Relaxed structures: TiNi4

Films of TiNi4 with (110) faces were cut to different thicknesses. Each has the bulk's composition, and bare surfaces. Indices refer to the conventional cell of the ordered crystal (I4/m). On the cubic axes of the simpler crystal in which Ti and Ni aren't told apart, (110) is of the type {210}. The in-plane lattice was held at the bulk's, and all atoms relaxed.

The (110) surface of TiNi4 (I4/m), 4.0 Å film, relaxed in r2SCAN:
5
Lattice="4.3648 0.0011 0 -1.4455 3.2438 0 0 0 16.1764" pbc="T T F"
Ni 2.145 2.9 6.606
Ni 1.451 0.647 7.322
Ti 3.64 1.622 8.088
Ni 1.465 2.597 8.854
Ni 0.771 0.343 9.57

The (110) surface of TiNi4 (I4/m), 4.0 Å film, relaxed in PBEsol:
5
Lattice="4.3496 0 0 -1.4413 3.2343 0 0 0 16.1764" pbc="T T F"
Ni 2.148 2.895 6.617
Ni 1.452 0.647 7.317
Ti 3.627 1.616 8.088
Ni 1.453 2.586 8.859
Ni 0.757 0.337 9.56

The (110) surface of TiNi4 (I4/m), 4.0 Å film, relaxed in r2SCAN+rVV10:
5
Lattice="4.3508 0.0008 0 -1.441 3.2338 0 0 0 16.1764" pbc="T T F"
Ni 2.135 2.889 6.604
Ni 1.444 0.644 7.32
Ti 3.628 1.617 8.088
Ni 1.462 2.589 8.856
Ni 0.771 0.344 9.573

The (110) surface of TiNi4 (I4/m), 7.9 Å film, relaxed in r2SCAN:
10
Lattice="4.3648 0.0011 0 -1.4455 3.2438 0 0 0 20.1468" pbc="T T F"
Ni 2.077 2.869 6.65
Ni 1.419 0.632 7.315
Ti -0.706 1.629 8.059
Ni 1.434 2.583 8.929
Ni 0.746 0.332 9.71
Ni 2.89 1.288 10.437
Ni 0.757 2.281 11.218
Ti 2.897 3.235 12.088
Ni 2.218 0.988 12.831
Ni 0.114 1.995 13.497

The (110) surface of TiNi4 (I4/m), 7.9 Å film, relaxed in PBEsol:
10
Lattice="4.3496 0 0 -1.4413 3.2343 0 0 0 20.1468" pbc="T T F"
Ni 2.084 2.867 6.662
Ni 1.422 0.633 7.324
Ti -0.701 1.626 8.063
Ni 1.43 2.575 8.932
Ni 0.741 0.33 9.709
Ni 2.882 1.284 10.438
Ni 0.752 2.274 11.215
Ti 2.883 3.223 12.084
Ni 2.202 0.981 12.823
Ni 0.098 1.982 13.485

The (110) surface of TiNi4 (I4/m), 7.9 Å film, relaxed in r2SCAN+rVV10:
10
Lattice="4.3508 0.0008 0 -1.441 3.2338 0 0 0 20.1468" pbc="T T F"
Ni 2.066 2.859 6.65
Ni 1.411 0.629 7.318
Ti -0.706 1.623 8.061
Ni 1.429 2.575 8.932
Ni 0.743 0.331 9.71
Ni 2.881 1.284 10.437
Ni 0.754 2.274 11.215
Ti 2.89 3.226 12.086
Ni 2.214 0.987 12.828
Ni 0.118 1.99 13.497

The (110) surface of TiNi4 (I4/m), 11.9 Å film, relaxed in r2SCAN:
15
Lattice="4.3648 0.0011 0 -1.4455 3.2438 0 0 0 24.1172" pbc="T T F"
Ni 2.088 2.874 6.635
Ni 1.429 0.637 7.307
Ti -0.698 1.633 8.044
Ni 1.448 2.589 8.923
Ni 0.757 0.337 9.698
Ni 2.881 1.284 10.459
Ni 0.745 2.276 11.218
Ti 2.915 3.243 12.059
Ni 2.166 0.965 12.899
Ni 0.031 1.958 13.658
Ni 2.155 2.904 14.419
Ni 1.464 0.652 15.194
Ti 3.61 1.609 16.073
Ni 1.483 2.605 16.81
Ni 0.824 0.367 17.483

The (110) surface of TiNi4 (I4/m), 11.9 Å film, relaxed in PBEsol:
15
Lattice="4.3496 0 0 -1.4413 3.2343 0 0 0 24.1172" pbc="T T F"
Ni 2.095 2.872 6.654
Ni 1.432 0.638 7.323
Ti -0.694 1.629 8.055
Ni 1.443 2.581 8.935
Ni 0.753 0.335 9.704
Ni 2.873 1.28 10.466
Ni 0.741 2.268 11.225
Ti 2.904 3.233 12.059
Ni 2.16 0.963 12.892
Ni 0.027 1.95 13.652
Ni 2.148 2.895 14.414
Ni 1.457 0.649 15.182
Ti 3.595 1.602 16.062
Ni 1.469 2.593 16.794
Ni 0.805 0.359 17.463

The (110) surface of TiNi4 (I4/m), 11.9 Å film, relaxed in r2SCAN+rVV10:
15
Lattice="4.3508 0.0008 0 -1.441 3.2338 0 0 0 24.1172" pbc="T T F"
Ni 2.077 2.863 6.641
Ni 1.42 0.633 7.316
Ti -0.699 1.626 8.052
Ni 1.443 2.581 8.933
Ni 0.753 0.336 9.703
Ni 2.871 1.279 10.463
Ni 0.742 2.269 11.221
Ti 2.906 3.233 12.059
Ni 2.16 0.963 12.896
Ni 0.032 1.952 13.654
Ni 2.149 2.895 14.414
Ni 1.459 0.65 15.185
Ti 3.601 1.605 16.065
Ni 1.482 2.598 16.801
Ni 0.826 0.368 17.477

The (110) surface of TiNi4 (I4/m), 15.9 Å film, relaxed in r2SCAN:
20
Lattice="4.3648 0.0011 0 -1.4455 3.2438 0 0 0 28.0876" pbc="T T F"
Ni 2.087 2.874 6.626
Ni 1.425 0.635 7.296
Ti -0.702 1.631 8.039
Ni 1.445 2.588 8.912
Ni 0.758 0.338 9.69
Ni 2.883 1.285 10.45
Ni 0.748 2.277 11.209
Ti 0.004 0.002 12.05
Ni 2.187 0.975 12.896
Ni 0.046 1.965 13.643
Ni 2.14 2.898 14.444
Ni 1.445 0.644 15.192
Ti 3.628 1.617 16.038
Ni 1.439 2.585 16.879
Ni 0.75 0.334 17.637
Ni 2.875 1.281 18.398
Ni 0.742 2.275 19.175
Ti 2.889 3.232 20.049
Ni 2.208 0.984 20.791
Ni 0.1 1.989 21.462

The (110) surface of TiNi4 (I4/m), 15.9 Å film, relaxed in PBEsol:
20
Lattice="4.3496 0 0 -1.4413 3.2343 0 0 0 28.0876" pbc="T T F"
Ni 2.094 2.871 6.654
Ni 1.428 0.636 7.32
Ti -0.698 1.627 8.057
Ni 1.441 2.58 8.932
Ni 0.754 0.336 9.703
Ni 2.875 1.281 10.464
Ni 0.743 2.269 11.223
Ti 0.003 0.001 12.057
Ni 2.179 0.971 12.897
Ni 0.042 1.957 13.645
Ni 2.136 2.89 14.443
Ni 1.441 0.642 15.191
Ti 3.616 1.611 16.03
Ni 1.435 2.578 16.865
Ni 0.744 0.332 17.623
Ni 2.865 1.277 18.385
Ni 0.737 2.267 19.155
Ti 2.876 3.22 20.03
Ni 2.192 0.977 20.768
Ni 0.084 1.976 21.434

The (110) surface of TiNi4 (I4/m), 15.9 Å film, relaxed in r2SCAN+rVV10:
20
Lattice="4.3508 0.0008 0 -1.441 3.2338 0 0 0 28.0876" pbc="T T F"
Ni 2.075 2.863 6.638
Ni 1.416 0.631 7.311
Ti -0.704 1.624 8.053
Ni 1.44 2.58 8.928
Ni 0.754 0.336 9.701
Ni 2.872 1.28 10.461
Ni 0.744 2.269 11.218
Ti 0.003 0.001 12.056
Ni 2.179 0.971 12.899
Ni 0.046 1.958 13.645
Ni 2.134 2.889 14.443
Ni 1.441 0.642 15.189
Ti 3.617 1.612 16.032
Ni 1.436 2.578 16.87
Ni 0.749 0.334 17.627
Ni 2.867 1.277 18.386
Ni 0.74 2.268 19.159
Ti 2.883 3.223 20.034
Ni 2.205 0.983 20.776
Ni 0.105 1.985 21.449
